Relaxed structures: SnHgSeTe

In SnHgSeTe, every Sn atom was replaced by Ge, Cd or Pb. Each began in the structure of SnHgSeTe, and the atoms and the lattice relaxed within its symmetry.

SnHgSeTe (P-6m2), relaxed in r2SCAN+rVV10 (our DFT code):
{"group": "P-6m2", "cell": {"a": 4.913, "c": 13.432}, "sites": [["Hg", "2g", 0, 0, 0.3349], ["Se", "2g", 0, 0, 0.1281], ["Sn", "2i", "2/3", "1/3", 0.1337], ["Te", "2i", "2/3", "1/3", 0.361]]}

SnHgSeTe (P-6m2), relaxed in rVV10 (our DFT code):
{"group": "P-6m2", "cell": {"a": 5.004, "c": 13.755}, "sites": [["Hg", "2g", 0, 0, 0.3301], ["Se", "2g", 0, 0, 0.1236], ["Sn", "2i", "2/3", "1/3", 0.1395], ["Te", "2i", "2/3", "1/3", 0.3652]]}

SnHgSeTe (P-6m2), relaxed in optB88-vdW (CP2K):
{"group": "P-6m2", "cell": {"a": 5.027, "c": 14.1}, "sites": [["Hg", "2g", 0, 0, 0.3256], ["Se", "2g", 0, 0, 0.1245], ["Sn", "2i", "2/3", "1/3", 0.1438], ["Te", "2i", "2/3", "1/3", 0.364]]}

GeHgSeTe (P-6m2), unstable to distortion according to a learned potential, relaxed in rVV10 (our DFT code):
{"group": "P-6m2", "cell": {"a": 4.738, "c": 14.53}, "sites": [["Ge", "2i", "2/3", "1/3", 0.1617], ["Hg", "2g", 0, 0, 0.3124], ["Se", "2g", 0, 0, 0.121], ["Te", "2i", "2/3", "1/3", 0.3719]]}

GeHgSeTe (P-6m2), unstable to distortion according to a learned potential, relaxed in optB88-vdW (CP2K):
{"group": "P-6m2", "cell": {"a": 4.753, "c": 14.739}, "sites": [["Ge", "2i", "2/3", "1/3", 0.1616], ["Hg", "2g", 0, 0, 0.3096], ["Se", "2g", 0, 0, 0.1216], ["Te", "2i", "2/3", "1/3", 0.3695]]}

CdHgSeTe (P-6m2), unstable to distortion according to a learned potential, relaxed in rVV10 (our DFT code):
{"group": "P-6m2", "cell": {"a": 4.552, "c": 15.361}, "sites": [["Cd", "2i", "2/3", "1/3", 0.1638], ["Hg", "2g", 0, 0, 0.3056], ["Se", "2g", 0, 0, 0.1138], ["Te", "2i", "2/3", "1/3", 0.3755]]}

CdHgSeTe (P-6m2), unstable to distortion according to a learned potential, relaxed in optB88-vdW (CP2K):
{"group": "P-6m2", "cell": {"a": 4.561, "c": 15.617}, "sites": [["Cd", "2i", "2/3", "1/3", 0.1643], ["Hg", "2g", 0, 0, 0.3028], ["Se", "2g", 0, 0, 0.1148], ["Te", "2i", "2/3", "1/3", 0.3729]]}

PbHgSeTe (P-6m2), unstable to distortion according to a learned potential, relaxed in rVV10 (our DFT code):
{"group": "P-6m2", "cell": {"a": 5.036, "c": 14.187}, "sites": [["Hg", "2g", 0, 0, 0.3215], ["Pb", "2i", "2/3", "1/3", 0.1456], ["Se", "2g", 0, 0, 0.1201], ["Te", "2i", "2/3", "1/3", 0.3686]]}

PbHgSeTe (P-6m2), unstable to distortion according to a learned potential, relaxed in optB88-vdW (CP2K):
{"group": "P-6m2", "cell": {"a": 5.035, "c": 14.671}, "sites": [["Hg", "2g", 0, 0, 0.3176], ["Pb", "2i", "2/3", "1/3", 0.1507], ["Se", "2g", 0, 0, 0.1227], ["Te", "2i", "2/3", "1/3", 0.3672]]}

PbHgSeTe (P-6m2), held on the lattice of SnHgSeTe, relaxed in r2SCAN+rVV10 (our DFT code):
{"group": "P-6m2", "cell": {"a": 4.913, "c": 13.432}, "sites": [["Hg", "2g", 0, 0, 0.3305], ["Pb", "2i", "2/3", "1/3", 0.1373], ["Se", "2g", 0, 0, 0.1255], ["Te", "2i", "2/3", "1/3", 0.367]]}

PbHgSeTe (P-6m2), held on the lattice of SnHgSeTe, relaxed in rVV10 (our DFT code):
{"group": "P-6m2", "cell": {"a": 5.003, "c": 13.77}, "sites": [["Hg", "2g", 0, 0, 0.326], ["Pb", "2i", "2/3", "1/3", 0.1411], ["Se", "2g", 0, 0, 0.1201], ["Te", "2i", "2/3", "1/3", 0.3704]]}

PbHgSeTe (P-6m2), held on the lattice of SnHgSeTe, relaxed in optB88-vdW (CP2K):
{"group": "P-6m2", "cell": {"a": 5.025, "c": 14.117}, "sites": [["Hg", "2g", 0, 0, 0.3218], ["Pb", "2i", "2/3", "1/3", 0.1457], ["Se", "2g", 0, 0, 0.121], ["Te", "2i", "2/3", "1/3", 0.3691]]}
